Relaxed structures: VTl2F4

Biaxial strain was applied to VTl2F4 in the (110) plane. Positive strain is tensile. Indices refer to the conventional cell of the ordered crystal (I4/mmm). The atoms and the rest of the lattice relaxed, so that the only stress is the imposed one.

VTl2F4 (I4/mmm), spin-polarized, relaxed in PBEsol (Quantum ESPRESSO):
{"group": "I4/mmm", "cell": {"a": 4.021, "c": 14.416}, "sites": [["F", "4c", 0, 0.5, 0], ["F", "4e", 0, 0, 0.139], ["Tl", "4e", 0, 0, 0.3397], ["V", "2a", 0, 0, 0]]}

VTl2F4 (I4/mmm), -1% biaxial strain in the (110) plane, spin-polarized, relaxed in r2SCAN (VASP):
{"group": "Fmmm", "cell": {"a": 5.793, "b": 5.917, "c": 13.812}, "sites": [["F", "8e", 0.25, 0.25, 0], ["F", "8i", 0, 0, 0.1495], ["Tl", "8i", 0, 0, 0.3487], ["V", "4a", 0, 0, 0]]}

VTl2F4 (I4/mmm), -1% biaxial strain in the (110) plane, spin-polarized, relaxed in PBEsol (Quantum ESPRESSO):
{"group": "Fmmm", "cell": {"a": 5.626, "b": 5.747, "c": 14.294}, "sites": [["F", "8e", 0.25, 0.25, 0], ["F", "8i", 0, 0, 0.1401], ["Tl", "8i", 0, 0, 0.3394], ["V", "4a", 0, 0, 0]]}

VTl2F4 (I4/mmm), -2% biaxial strain in the (110) plane, spin-polarized, relaxed in r2SCAN (VASP):
{"group": "Fmmm", "cell": {"a": 5.735, "b": 5.985, "c": 13.672}, "sites": [["F", "8e", 0.25, 0.25, 0], ["F", "8i", 0, 0, 0.1507], ["Tl", "8i", 0, 0, 0.3488], ["V", "4a", 0, 0, 0]]}

VTl2F4 (I4/mmm), -2% biaxial strain in the (110) plane, spin-polarized, relaxed in PBEsol (Quantum ESPRESSO):
{"group": "Fmmm", "cell": {"a": 5.569, "b": 5.813, "c": 14.15}, "sites": [["F", "8e", 0.25, 0.25, 0], ["F", "8i", 0, 0, 0.1415], ["Tl", "8i", 0, 0, 0.3398], ["V", "4a", 0, 0, 0]]}

VTl2F4 (I4/mmm), -3% biaxial strain in the (110) plane, spin-polarized, relaxed in r2SCAN (VASP):
{"group": "Fmmm", "cell": {"a": 5.676, "b": 6.054, "c": 13.533}, "sites": [["F", "8e", 0.25, 0.25, 0], ["F", "8i", 0, 0, 0.1517], ["Tl", "8i", 0, 0, 0.3491], ["V", "4a", 0, 0, 0]]}

VTl2F4 (I4/mmm), -3% biaxial strain in the (110) plane, spin-polarized, relaxed in PBEsol (Quantum ESPRESSO):
{"group": "Fmmm", "cell": {"a": 5.512, "b": 5.883, "c": 14.005}, "sites": [["F", "8e", 0.25, 0.25, 0], ["F", "8i", 0, 0, 0.1428], ["Tl", "8i", 0, 0, 0.3405], ["V", "4a", 0, 0, 0]]}

VTl2F4 (I4/mmm), -3% biaxial strain in the (110) plane, other dimensions held, spin-polarized, relaxed in r2SCAN (VASP):
{"group": "Fmmm", "cell": {"a": 5.676, "b": 5.852, "c": 13.533}, "sites": [["F", "8e", 0.25, 0.25, 0], ["F", "8i", 0, 0, 0.1515], ["Tl", "8i", 0, 0, 0.3474], ["V", "4a", 0, 0, 0]]}

VTl2F4 (I4/mmm), -3% biaxial strain in the (110) plane, other dimensions held, spin-polarized, relaxed in PBEsol (Quantum ESPRESSO):
{"group": "Fmmm", "cell": {"a": 5.512, "b": 5.683, "c": 14.005}, "sites": [["F", "8e", 0.25, 0.25, 0], ["F", "8i", 0, 0, 0.1423], ["Tl", "8i", 0, 0, 0.3373], ["V", "4a", 0, 0, 0]]}
